Ga5AlAs5Bi (P3m1)

Ga5AlAs5Bi was derived from Ga5AlAs5Sb (P3m1; itself made from GaAs by substitution) by replacing Sb by Bi.

How was it computed?
PBEsol: plane-wave DFT (our DFT code), gave the structure
MACE-MPA-0: machine-learned potential, relaxed for itself
r2SCAN: meta-GGA DFT (GPAW), at the PBEsol geometry

Computing times, on virtual CPUs of a shared Intel Xeon (Granite Rapids) server
Method | k-points | One run
PBEsol (our DFT code) | 7×7×1 | 1.9 min on 1 CPU
r2SCAN (GPAW) | 7×7×1 | not given
HSE03 (our DFT code) | 4×4×1 | 3.9 min on 4 CPUs
MACE-MPA-0 | n/a | under 1 s on 1 CPU
One run is the wall time to compute the 12-atom cell from scratch, at fixed geometry with those k-points, plus any analysis of its bands, orbitals and charges, which differs between methods.

Spin-orbit coupling is left out of the properties listed below, though the crystal holds Bi. A review of the runs doubts the band gap from r2SCAN (GPAW), as the k-points may have missed a band edge, or a crossing of bands.

Where are the atoms?
The crystal is trigonal, P3m1 (No. 156), with a = 4.068 Å, c = 20.171 Å. Its sites are Al 1b (1/3, 2/3, 0.3304); Ga 1c (2/3, 1/3, 0.1692), 1b (1/3, 2/3, 0.6530), 1c (2/3, 1/3, 0.4922), 1b (1/3, 2/3, 0.0079), 1c (2/3, 1/3, 0.8479); As 1b (1/3, 2/3, 0.1301), 1c (2/3, 1/3, 0.2914), 1b (1/3, 2/3, 0.4531), 1c (2/3, 1/3, 0.6152), 1c (2/3, 1/3, 0.9687); Bi 1b (1/3, 2/3, 0.7889). Al has 4 As at 2.48 Å.

What is known of its stability?
At 0 K, PBEsol finds no imaginary vibration at the zone centre.

What does the calculation predict?
Band gap (eV): PBEsol gives 0.00, r2SCAN gives 0.10
Formation energy (eV/atom): PBEsol gives −0.225, MACE-MPA-0 gives −0.286
Volume per atom (Å³): PBEsol gives 24.09, MACE-MPA-0 gives 25.04
Bulk modulus (GPa): PBEsol gives 63, MACE-MPA-0 gives 58
Highest TO phonon at Γ (cm⁻¹): PBEsol gives 355, MACE-MPA-0 gives 327

It has no band gap in PBEsol.